Relaxed structures: Cd2SSe

One point defect at a time was put into Cd2SSe: S vacancy (site 1 of 2); Se vacancy (site 1 of 2); S-on-Cd antisite (next to 4 S). The perfect cell has 32 atoms. Its lattice was held, and the atoms relaxed.

A neutral S vacancy (site 1 of 2) in Cd2SSe (P3m1), 32-atom cell, relaxed in r2SCAN (VASP):
{"group": "P3m1", "cell": {"a": 8.508, "c": 13.865}, "sites": [["Cd", "1a", 0, 0, 0.2418], ["Cd", "1a", 0, 0, 0.7537], ["Cd", "1b", "1/3", "2/3", 0.0564], ["Cd", "1b", "1/3", "2/3", 0.4999], ["Cd", "3d", 0.0052, 0.5026, 0.7678], ["Cd", "3d", 0.0099, 0.505, 0.2289], ["Cd", "3d", 0.3345, 0.1672, 0.9948], ["Cd", "3d", 0.3383, 0.1692, 0.4981], ["S", "1a", 0, 0, 0.939], ["S", "3d", 0.0145, 0.5072, 0.9528], ["S", "3d", 0.3304, 0.1652, 0.1813], ["Se", "1a", 0, 0, 0.434], ["Se", "1b", "1/3", "2/3", 0.6907], ["Se", "3d", 0.0038, 0.5019, 0.4233], ["Se", "3d", 0.34, 0.17, 0.6918]]}

A neutral Se vacancy (site 1 of 2) in Cd2SSe (P3m1), 32-atom cell, relaxed in r2SCAN (VASP):
{"group": "P3m1", "cell": {"a": 8.508, "c": 13.865}, "sites": [["Cd", "1a", 0, 0, 0.1991], ["Cd", "1a", 0, 0, 0.7711], ["Cd", "1b", "1/3", "2/3", 0.4929], ["Cd", "1b", "1/3", "2/3", 0], ["Cd", "3d", 0.0065, 0.5032, 0.2523], ["Cd", "3d", 0.2622, 0.1311, 0.4955], ["Cd", "3d", 0.3431, 0.1715, 0.0007], ["Cd", "3d", 0.5004, 0.0009, 0.7539], ["S", "1a", 0, 0, 0.9566], ["S", "1b", "1/3", "2/3", 0.1856], ["S", "3d", 0.0008, 0.5004, 0.9413], ["S", "3d", 0.3399, 0.1699, 0.1878], ["Se", "1b", "1/3", "2/3", 0.6884], ["Se", "3d", 0.3249, 0.1625, 0.6903], ["Se", "3d", 0.5064, 0.0127, 0.4418]]}

A neutral Se vacancy (site 1 of 2) in Cd2SSe (P3m1), 32-atom cell, relaxed in PBEsol (VASP):
{"group": "P3m1", "cell": {"a": 8.433, "c": 13.761}, "sites": [["Cd", "1a", 0, 0, 0.1997], ["Cd", "1a", 0, 0, 0.7715], ["Cd", "1b", "1/3", "2/3", 0], ["Cd", "1b", "1/3", "2/3", 0.4919], ["Cd", "3d", 0.0066, 0.5033, 0.2521], ["Cd", "3d", 0.2614, 0.1307, 0.4958], ["Cd", "3d", 0.3428, 0.1714, 0.0008], ["Cd", "3d", 0.5002, 0.0004, 0.7544], ["S", "1a", 0, 0, 0.9565], ["S", "1b", "1/3", "2/3", 0.1856], ["S", "3d", 0.0008, 0.5004, 0.9412], ["S", "3d", 0.3404, 0.1702, 0.1876], ["Se", "1b", "1/3", "2/3", 0.6873], ["Se", "3d", 0.3248, 0.1624, 0.6901], ["Se", "3d", 0.507, 0.0139, 0.4419]]}

A neutral S-on-Cd antisite (next to 4 S) in Cd2SSe (P3m1), 32-atom cell, relaxed in r2SCAN (VASP):
{"group": "P3m1", "cell": {"a": 8.508, "c": 13.865}, "sites": [["Cd", "1a", 0, 0, 0.4935], ["Cd", "1c", "2/3", "1/3", 0.2408], ["Cd", "1c", "2/3", "1/3", 0.7604], ["Cd", "3d", 0.1613, 0.3226, 0.2432], ["Cd", "3d", 0.1646, 0.3292, 0.7571], ["Cd", "3d", 0.5007, 0.0013, 0.5024], ["Cd", "3d", 0.503, 0.006, 0.0077], ["S", "1a", 0, 0, 0.1915], ["S", "1a", 0, 0, 0.9516], ["S", "1c", "2/3", "1/3", 0.9449], ["S", "3d", 0.0027, 0.5013, 0.1884], ["S", "3d", 0.1624, 0.3247, 0.9428], ["Se", "1a", 0, 0, 0.6861], ["Se", "1c", "2/3", "1/3", 0.4333], ["Se", "3d", 0.1688, 0.3376, 0.4354], ["Se", "3d", 0.5003, 0.0006, 0.6943]]}

A neutral S-on-Cd antisite (next to 4 S) in Cd2SSe (P3m1), 32-atom cell, relaxed in PBEsol (VASP):
{"group": "P3m1", "cell": {"a": 8.433, "c": 13.761}, "sites": [["Cd", "1a", 0, 0, 0.4963], ["Cd", "1c", "2/3", "1/3", 0.24], ["Cd", "1c", "2/3", "1/3", 0.7612], ["Cd", "3d", 0.1607, 0.3215, 0.2431], ["Cd", "3d", 0.1655, 0.331, 0.7577], ["Cd", "3d", 0.5007, 0.0013, 0.502], ["Cd", "3d", 0.5026, 0.0053, 0.0079], ["S", "1a", 0, 0, 0.1878], ["S", "1a", 0, 0, 0.952], ["S", "1c", "2/3", "1/3", 0.9452], ["S", "3d", 0.0032, 0.5016, 0.1888], ["S", "3d", 0.1625, 0.3251, 0.9428], ["Se", "1a", 0, 0, 0.6881], ["Se", "1c", "2/3", "1/3", 0.4325], ["Se", "3d", 0.1682, 0.3364, 0.4351], ["Se", "3d", 0.5005, 0.001, 0.6936]]}
